Relaxed structures: In3GaSe2S2

In In3GaSe2S2, one Se atom in 8 (site 1 of 2) was replaced by As or Bi. All runs used one cell of 32 atoms, in which the atoms and the lattice relaxed.

As substituting for Se (site 1 of 2) in In3GaSe2S2 (R3m), 1 in 8, relaxed in PBE+D3(BJ) (VASP):
{"group": "R3m", "cell": {"a": 7.77, "c": 48.081}, "sites": [["As", "3a", 0, 0, 0.699], ["Ga", "3a", 0, 0, 0.4418], ["Ga", "9b", 0.1668, 0.3335, 0.7751], ["In", "3a", 0, 0, 0.0006], ["In", "3a", 0, 0, 0.4966], ["In", "3a", 0, 0, 0.9425], ["In", "9b", 0.0002, 0.5001, 0.4965], ["In", "9b", 0.0007, 0.5003, 0.9428], ["In", "9b", 0.1747, 0.3495, 0.3342], ["S", "3a", 0, 0, 0.0886], ["S", "3a", 0, 0, 0.5846], ["S", "9b", 0.0002, 0.5001, 0.5845], ["S", "9b", 0.1667, 0.3334, 0.422], ["Se", "3a", 0, 0, 0.1914], ["Se", "9b", 0.1668, 0.3335, 0.5248], ["Se", "9b", 0.168, 0.336, 0.0281]]}

Bi substituting for Se (site 1 of 2) in In3GaSe2S2 (R3m), 1 in 8, spin-polarized, relaxed in PBE+D3(BJ) (VASP):
{"group": "R3m", "cell": {"a": 7.748, "c": 49.517}, "sites": [["Bi", "3a", 0, 0, 0.7042], ["Ga", "3a", 0, 0, 0.4444], ["Ga", "9b", 0.168, 0.3359, 0.7775], ["In", "3a", 0, 0, 0.4974], ["In", "3a", 0, 0, 0.942], ["In", "3a", 0, 0, 0.9986], ["In", "9b", 0.0008, 0.5004, 0.9412], ["In", "9b", 0.167, 0.334, 0.8305], ["In", "9b", 0.1737, 0.3473, 0.3308], ["S", "3a", 0, 0, 0.0905], ["S", "3a", 0, 0, 0.5838], ["S", "9b", 0.0009, 0.5004, 0.0914], ["S", "9b", 0.0021, 0.5011, 0.5839], ["Se", "3a", 0, 0, 0.1916], ["Se", "9b", 0.1671, 0.3342, 0.5248], ["Se", "9b", 0.1687, 0.3374, 0.0254]]}
